Relaxed structures: Sn2Ge9Si

In Sn2Ge9Si, one Sn atom in 4 (next to 4 Ge) was replaced by Sb or Pb. All runs used one cell of 24 atoms, in which the atoms and the lattice relaxed.

Sn2Ge9Si (Cm), relaxed in r2SCAN (our DFT code):
{"group": "Cm", "cell": {"a": 21.37, "b": 4.103, "c": 7.126, "beta": 109.43}, "sites": [["Ge", "2a", 0.1238, 0.5, 0.6269], ["Ge", "2a", 0.1639, 0.5, 0.3456], ["Ge", "2a", 0.1692, 0, 0.8232], ["Ge", "2a", 0.2933, 0, 0.9558], ["Ge", "2a", 0.3349, 0.5, 0.1557], ["Ge", "2a", 0.3383, 0, 0.6831], ["Ge", "2a", 0.4586, 0.5, 0.2872], ["Ge", "2a", 0.4591, 0, 0.7976], ["Ge", "2a", 0.4992, 0, 0.5005], ["Si", "2a", 0.4949, 0.5, 0.9943], ["Sn", "2a", 0.1221, 0, 0.1195], ["Sn", "2a", 0.2928, 0.5, 0.4607]]}

Sn2Ge9Si (started in Cm), relaxed in PBEsol (our DFT code) (doubtful: it relaxed to a cell whose proportions differ from the given one's by over 8%):
24
Lattice="-0.0011 8.1989 0.0005 2.3784 -4.1001 -6.7118 -10.679 -2.0483 0.0074" pbc="T T T"
Ge -4.865 -4.099 -6.662
Si -8.2 -2.049 -6.672
Ge -4.866 0 -6.662
Si -8.201 2.05 -6.672
Ge -1.164 -2.05 -6.587
Ge -1.164 2.049 -6.587
Ge -8.302 -2.049 -4.223
Ge -1.163 -2.05 -4.157
Ge -4.764 0.001 -4.226
Ge -1.164 2.05 -4.157
Ge -8.302 2.051 -4.223
Ge -4.765 4.1 -4.226
Ge -2.388 0 -3.457
Ge -2.388 4.099 -3.457
Ge -5.933 -2.049 -3.449
Ge -5.934 2.05 -3.449
Ge -9.474 0.001 -3.333
Ge -9.474 4.1 -3.333
Ge -9.525 0.001 -0.806
Sn -2.309 0 -0.839
Sn -5.955 2.051 -0.836
Ge -9.526 4.101 -0.806
Sn -2.309 4.1 -0.838
Sn -5.956 6.15 -0.836

Sn2Ge9Si (Cm), relaxed in r2SCAN+rVV10 (our DFT code):
{"group": "Cm", "cell": {"a": 21.293, "b": 4.087, "c": 7.1, "beta": 109.43}, "sites": [["Ge", "2a", 0.1237, 0.5, 0.6271], ["Ge", "2a", 0.1639, 0.5, 0.3458], ["Ge", "2a", 0.1693, 0, 0.8231], ["Ge", "2a", 0.2933, 0, 0.9558], ["Ge", "2a", 0.3349, 0.5, 0.1556], ["Ge", "2a", 0.3383, 0, 0.6831], ["Ge", "2a", 0.4586, 0.5, 0.2873], ["Ge", "2a", 0.4592, 0, 0.7975], ["Ge", "2a", 0.4992, 0, 0.5006], ["Si", "2a", 0.4949, 0.5, 0.9943], ["Sn", "2a", 0.1222, 0, 0.1193], ["Sn", "2a", 0.2927, 0.5, 0.4605]]}

Sn2Ge9Si (Cm), relaxed in HSE06 (our DFT code):
{"group": "Cm", "cell": {"a": 21.392, "b": 4.106, "c": 7.134, "beta": 109.43}, "sites": [["Ge", "2a", 0.1237, 0.5, 0.6267], ["Ge", "2a", 0.164, 0.5, 0.3452], ["Ge", "2a", 0.169, 0, 0.8234], ["Ge", "2a", 0.2932, 0, 0.956], ["Ge", "2a", 0.3349, 0.5, 0.156], ["Ge", "2a", 0.3382, 0, 0.683], ["Ge", "2a", 0.4586, 0.5, 0.2871], ["Ge", "2a", 0.4592, 0, 0.7976], ["Ge", "2a", 0.4992, 0, 0.5004], ["Si", "2a", 0.495, 0.5, 0.9945], ["Sn", "2a", 0.1221, 0, 0.1194], ["Sn", "2a", 0.2928, 0.5, 0.4606]]}

Sn2Ge9Si (started in Cm), relaxed in HISS (our DFT code):
24
Lattice="-0.0005 8.1488 0.0004 2.3576 -4.0749 -6.6719 -10.6088 -2.0366 -0.0005" pbc="T T T"
Ge -4.83 -4.074 -6.63
Si -8.158 -2.037 -6.644
Ge -1.162 -2.038 -6.559
Ge -4.83 0 -6.63
Si -8.158 2.037 -6.644
Ge -1.162 2.037 -6.559
Ge -8.245 -2.037 -4.203
Ge -4.736 0 -4.208
Ge -8.245 2.037 -4.202
Ge -4.736 4.074 -4.208
Ge -1.165 -2.037 -4.145
Ge -1.165 2.037 -4.145
Ge -5.892 -2.037 -3.425
Ge -2.373 0 -3.433
Ge -5.892 2.037 -3.425
Ge -2.373 4.074 -3.433
Ge -9.419 0 -3.321
Ge -9.419 4.075 -3.321
Ge -9.455 0 -0.806
Sn -2.301 0 -0.831
Sn -5.919 2.038 -0.831
Ge -9.455 4.075 -0.805
Sn -2.302 4.075 -0.831
Sn -5.92 6.112 -0.831

Sn2Ge9Si (Cm), relaxed in LDA (CP2K):
{"group": "Cm", "cell": {"a": 21.027, "b": 4.04, "c": 7.012, "beta": 109.43}, "sites": [["Ge", "2a", 0.1237, 0.5, 0.6268], ["Ge", "2a", 0.1639, 0.5, 0.3449], ["Ge", "2a", 0.1691, 0, 0.8234], ["Ge", "2a", 0.2933, 0, 0.9561], ["Ge", "2a", 0.3348, 0.5, 0.1563], ["Ge", "2a", 0.338, 0, 0.6823], ["Ge", "2a", 0.4586, 0.5, 0.2877], ["Ge", "2a", 0.459, 0, 0.7969], ["Ge", "2a", 0.4992, 0, 0.5005], ["Si", "2a", 0.4951, 0.5, 0.9944], ["Sn", "2a", 0.1223, 0, 0.1197], ["Sn", "2a", 0.2928, 0.5, 0.4609]]}

Sb substituting for Sn (next to 4 Ge) in Sn2Ge9Si (Cm), 1 in 4, relaxed in r2SCAN (our DFT code):
24
Lattice="-0.0028 8.2217 0.0012 2.3837 -4.1126 -6.7524 -10.708 -2.0517 0.0038" pbc="T T T"
Ge -4.9 -4.148 -6.68
Si -8.232 -2.059 -6.705
Ge -4.91 0.039 -6.677
Si -8.205 2.064 -6.702
Ge -1.142 -2.06 -6.614
Ge -1.157 2.058 -6.614
Ge -8.336 -2.054 -4.261
Ge -8.346 2.059 -4.259
Ge -1.178 -2.056 -4.175
Ge -4.76 -0.023 -4.231
Ge -1.162 2.056 -4.179
Ge -4.764 4.136 -4.233
Ge -5.971 -2.055 -3.482
Ge -2.38 0.004 -3.476
Ge -5.956 2.056 -3.538
Ge -2.384 4.106 -3.476
Ge -9.498 0.001 -3.361
Ge -9.506 4.115 -3.369
Sn -5.944 6.168 -0.86
Ge -9.564 0.015 -0.821
Sn -2.3 -0.01 -0.848
Sb -5.984 2.061 -0.85
Ge -9.577 4.104 -0.824
Sn -2.321 4.122 -0.849

Sb substituting for Sn (next to 4 Ge) in Sn2Ge9Si (Cm), 1 in 4, relaxed in PBEsol (our DFT code) (doubtful: it relaxed to a cell whose proportions differ from the given one's by over 8%):
24
Lattice="-0.0036 8.2103 0.0011 2.3793 -4.107 -6.7411 -10.6913 -2.0479 0.002" pbc="T T T"
Ge -4.894 -4.146 -6.671
Si -8.222 -2.056 -6.696
Ge -4.906 0.044 -6.67
Si -8.19 2.062 -6.691
Ge -1.138 -2.057 -6.605
Ge -1.151 2.055 -6.6
Ge -8.328 -2.05 -4.256
Ge -8.338 2.057 -4.251
Ge -1.177 -2.053 -4.165
Ge -4.753 -0.023 -4.222
Ge -1.159 2.053 -4.167
Ge -4.757 4.131 -4.224
Ge -5.966 -2.052 -3.481
Ge -2.377 0.004 -3.472
Ge -5.95 2.054 -3.532
Ge -2.381 4.1 -3.472
Ge -9.484 0.001 -3.354
Ge -9.495 4.111 -3.365
Sn -2.317 4.117 -0.853
Sn -5.928 6.16 -0.864
Ge -9.552 0.017 -0.823
Sn -2.292 -0.01 -0.85
Sb -5.974 2.058 -0.849
Ge -9.569 4.098 -0.828

Sb substituting for Sn (next to 4 Ge) in Sn2Ge9Si (Cm), 1 in 4, relaxed in r2SCAN+rVV10 (our DFT code):
24
Lattice="-0.0045 8.1886 0.0006 2.3728 -4.0961 -6.7265 -10.6597 -2.0414 0.0023" pbc="T T T"
Ge -4.878 -4.129 -6.657
Si -8.195 -2.049 -6.681
Ge -4.891 0.043 -6.653
Si -8.168 2.059 -6.678
Ge -1.138 -2.051 -6.587
Ge -1.151 2.05 -6.586
Ge -8.301 -2.044 -4.246
Ge -1.172 -2.048 -4.157
Ge -4.74 -0.024 -4.216
Ge -1.156 2.047 -4.161
Ge -8.31 2.053 -4.244
Ge -4.744 4.119 -4.219
Ge -5.945 -2.047 -3.471
Ge -2.371 0.004 -3.465
Ge -5.93 2.048 -3.527
Ge -2.376 4.089 -3.465
Ge -9.465 4.1 -3.356
Ge -9.454 0.003 -3.348
Sn -5.915 6.145 -0.86
Ge -9.522 0.018 -0.821
Sn -2.29 -0.008 -0.847
Sb -5.958 2.056 -0.849
Ge -9.538 4.09 -0.824
Sn -2.312 4.105 -0.849

Sb substituting for Sn (next to 4 Ge) in Sn2Ge9Si (Cm), 1 in 4, relaxed in HSE06 (our DFT code):
24
Lattice="0.0064 8.2323 -0.0084 2.3854 -4.1074 -6.7574 -10.7363 -2.0665 0.007" pbc="T T T"
Ge -4.915 -4.152 -6.683
Si -8.258 -2.063 -6.711
Ge -4.919 0.042 -6.689
Si -8.221 2.065 -6.712
Ge -1.149 -2.056 -6.629
Ge -1.158 2.069 -6.63
Ge -8.358 -2.062 -4.264
Ge -8.365 2.057 -4.267
Ge -1.182 -2.055 -4.181
Ge -4.773 -0.023 -4.234
Ge -1.161 2.06 -4.188
Ge -4.766 4.14 -4.239
Ge -5.991 -2.058 -3.483
Ge -2.386 0.008 -3.477
Ge -5.973 2.062 -3.542
Ge -2.381 4.115 -3.482
Ge -9.532 -4.115 -3.374
Ge -9.52 -0.004 -3.366
Sb -5.999 2.051 -0.852
Sn -2.321 4.124 -0.853
Sn -5.951 6.167 -0.868
Ge -9.588 0.003 -0.822
Sn -2.3 -0.015 -0.846
Ge -9.594 4.097 -0.833

Sb substituting for Sn (next to 4 Ge) in Sn2Ge9Si (Cm), 1 in 4, relaxed in LDA (CP2K):
24
Lattice="-0.0037 8.0953 -0.0021 2.3447 -4.047 -6.6419 -10.5296 -2.0191 0.0049" pbc="T T T"
Ge -4.819 -4.089 -6.571
Si -8.099 -2.022 -6.598
Ge -4.829 0.053 -6.569
Si -8.074 2.037 -6.597
Ge -1.108 -2.024 -6.506
Ge -1.135 2.03 -6.512
Ge -8.199 -2.021 -4.188
Ge -4.681 -0.025 -4.159
Ge -8.211 2.029 -4.188
Ge -4.685 4.073 -4.163
Ge -1.156 -2.024 -4.103
Ge -1.14 2.025 -4.112
Ge -5.858 2.024 -3.487
Ge -5.873 -2.024 -3.42
Ge -2.338 0.005 -3.418
Ge -2.342 4.043 -3.419
Ge -9.339 0.003 -3.305
Ge -9.347 4.054 -3.314
Ge -9.407 0.017 -0.812
Sn -2.266 -0.009 -0.837
Sb -5.883 2.031 -0.837
Ge -9.42 4.044 -0.816
Sn -2.285 4.061 -0.84
Sn -5.844 6.075 -0.849

Pb substituting for Sn (next to 4 Ge) in Sn2Ge9Si (Cm), 1 in 4, relaxed in r2SCAN (our DFT code):
24
Lattice="0.0001 8.2254 0.0002 2.3861 -4.1128 -6.7388 -10.7212 -2.0565 0.0058" pbc="T T T"
Ge -4.908 -4.142 -6.68
Si -8.231 -2.051 -6.702
Ge -4.898 0.028 -6.676
Si -8.248 2.051 -6.708
Ge -1.114 -2.055 -6.594
Ge -1.178 2.055 -6.616
Ge -8.338 2.056 -4.25
Ge -8.333 -2.057 -4.242
Ge -1.165 -2.056 -4.167
Ge -4.784 -0.001 -4.248
Ge -1.173 2.056 -4.182
Ge -4.786 4.113 -4.25
Ge -5.959 -2.056 -3.463
Ge -2.399 0.002 -3.471
Ge -5.958 2.056 -3.502
Ge -2.399 4.111 -3.47
Ge -9.516 0 -3.35
Ge -9.51 4.113 -3.34
Ge -9.571 -0.005 -0.808
Sn -2.323 -0.01 -0.844
Pb -5.967 2.055 -0.841
Ge -9.555 4.117 -0.802
Sn -2.311 4.123 -0.84
Sn -5.982 6.169 -0.841

Pb substituting for Sn (next to 4 Ge) in Sn2Ge9Si (Cm), 1 in 4, relaxed in PBEsol (our DFT code) (doubtful: it relaxed to a cell whose proportions differ from the given one's by over 8%):
24
Lattice="-0.0017 8.2143 0.001 2.3897 -4.1084 -6.7338 -10.7202 -2.0514 0.0101" pbc="T T T"
Ge -4.91 -4.136 -6.67
Si -8.225 -2.048 -6.69
Ge -4.9 0.029 -6.665
Si -8.244 2.048 -6.697
Ge -1.11 -2.053 -6.582
Ge -1.176 2.051 -6.604
Ge -8.336 -2.052 -4.236
Ge -1.158 -2.054 -4.152
Ge -4.78 -0.001 -4.237
Ge -8.342 2.056 -4.244
Ge -1.166 2.053 -4.168
Ge -4.783 4.109 -4.239
Ge -5.961 -2.053 -3.463
Ge -2.397 0.001 -3.47
Ge -5.962 2.054 -3.503
Ge -2.398 4.105 -3.469
Ge -9.51 0.001 -3.343
Ge -9.504 4.109 -3.332
Ge -9.577 -0.003 -0.807
Sn -2.319 -0.01 -0.846
Pb -5.961 2.054 -0.842
Ge -9.561 4.114 -0.8
Sn -2.307 4.119 -0.842
Sn -5.979 6.163 -0.842

Pb substituting for Sn (next to 4 Ge) in Sn2Ge9Si (Cm), 1 in 4, relaxed in r2SCAN+rVV10 (our DFT code):
24
Lattice="0.0003 8.1926 0 2.3762 -4.0962 -6.7131 -10.6798 -2.0486 0.0049" pbc="T T T"
Ge -4.89 -4.125 -6.657
Si -8.199 -2.043 -6.678
Ge -4.879 0.028 -6.652
Si -8.216 2.042 -6.684
Ge -1.109 -2.047 -6.566
Ge -1.174 2.047 -6.589
Ge -8.301 -2.049 -4.226
Ge -4.766 -0.001 -4.233
Ge -8.307 2.048 -4.234
Ge -1.168 2.048 -4.164
Ge -4.768 4.097 -4.235
Ge -1.161 -2.048 -4.148
Ge -5.935 -2.048 -3.451
Ge -2.392 0.002 -3.459
Ge -5.935 2.048 -3.489
Ge -2.392 4.095 -3.458
Ge -9.479 0 -3.337
Ge -9.473 4.096 -3.326
Ge -9.534 -0.005 -0.808
Sn -2.315 -0.01 -0.843
Pb -5.941 2.047 -0.838
Ge -9.517 4.1 -0.801
Sn -2.303 4.106 -0.839
Sn -5.958 6.145 -0.839

Pb substituting for Sn (next to 4 Ge) in Sn2Ge9Si (Cm), 1 in 4, relaxed in HSE06 (our DFT code):
24
Lattice="0.0001 8.2296 0.0001 2.3887 -4.1148 -6.7423 -10.732 -2.0576 0.0062" pbc="T T T"
Ge -4.91 -4.142 -6.684
Si -8.242 -2.053 -6.706
Ge -4.901 0.027 -6.68
Si -8.259 2.052 -6.712
Ge -1.121 -2.056 -6.604
Ge -1.178 2.056 -6.624
Ge -8.345 2.057 -4.251
Ge -8.34 -2.058 -4.243
Ge -1.167 -2.057 -4.171
Ge -4.787 -0.001 -4.247
Ge -1.174 2.057 -4.185
Ge -4.788 4.115 -4.248
Ge -5.964 -2.057 -3.462
Ge -2.4 0.001 -3.47
Ge -5.964 2.057 -3.497
Ge -2.399 4.114 -3.468
Ge -9.526 0 -3.352
Ge -9.521 4.115 -3.343
Ge -9.58 -0.005 -0.809
Sn -2.324 -0.009 -0.844
Pb -5.975 2.056 -0.841
Ge -9.565 4.119 -0.804
Sn -2.313 4.124 -0.84
Sn -5.987 6.173 -0.841

Pb substituting for Sn (next to 4 Ge) in Sn2Ge9Si (Cm), 1 in 4, relaxed in HISS (our DFT code):
24
Lattice="-0.0003 8.1753 0 2.3599 -4.0877 -6.687 -10.6219 -2.0434 -0.0011" pbc="T T T"
Si -8.163 -2.038 -6.659
Si -8.177 2.039 -6.665
Ge -4.856 -4.111 -6.638
Ge -1.113 -2.043 -6.557
Ge -4.847 0.025 -6.635
Ge -1.17 2.043 -6.576
Ge -8.258 -2.044 -4.213
Ge -4.743 -0.001 -4.219
Ge -8.263 2.044 -4.22
Ge -1.167 2.044 -4.156
Ge -4.745 4.089 -4.22
Ge -1.161 -2.044 -4.144
Ge -5.901 2.043 -3.471
Ge -5.901 -2.043 -3.434
Ge -2.376 0.001 -3.443
Ge -2.376 4.087 -3.442
Ge -9.431 0 -3.329
Ge -9.426 4.088 -3.321
Ge -9.481 -0.003 -0.807
Sn -2.306 -0.009 -0.837
Pb -5.918 2.044 -0.836
Ge -9.466 4.091 -0.802
Sn -2.297 4.097 -0.833
Sn -5.933 6.133 -0.834

Pb substituting for Sn (next to 4 Ge) in Sn2Ge9Si (Cm), 1 in 4, relaxed in LDA (CP2K):
24
Lattice="0.0005 8.0948 -0.0003 2.3443 -4.047 -6.6239 -10.539 -2.0244 0.0042" pbc="T T T"
Ge -4.812 -4.069 -6.572
Si -8.098 -2.02 -6.592
Ge -4.805 0.022 -6.569
Si -8.11 2.02 -6.597
Ge -1.111 -2.022 -6.495
Ge -1.155 2.023 -6.51
Ge -8.193 -2.025 -4.167
Ge -4.704 -0.001 -4.173
Ge -8.196 2.023 -4.173
Ge -4.705 4.047 -4.175
Ge -1.147 -2.024 -4.102
Ge -1.153 2.023 -4.111
Ge -5.857 -2.024 -3.4
Ge -2.357 0.001 -3.41
Ge -5.857 2.023 -3.425
Ge -2.357 4.047 -3.41
Ge -9.355 -0.001 -3.294
Ge -9.35 4.047 -3.287
Ge -9.401 -0.004 -0.799
Sn -2.288 -0.008 -0.83
Pb -5.871 2.023 -0.823
Ge -9.39 4.05 -0.795
Sn -2.278 4.055 -0.828
Sn -5.879 6.071 -0.826
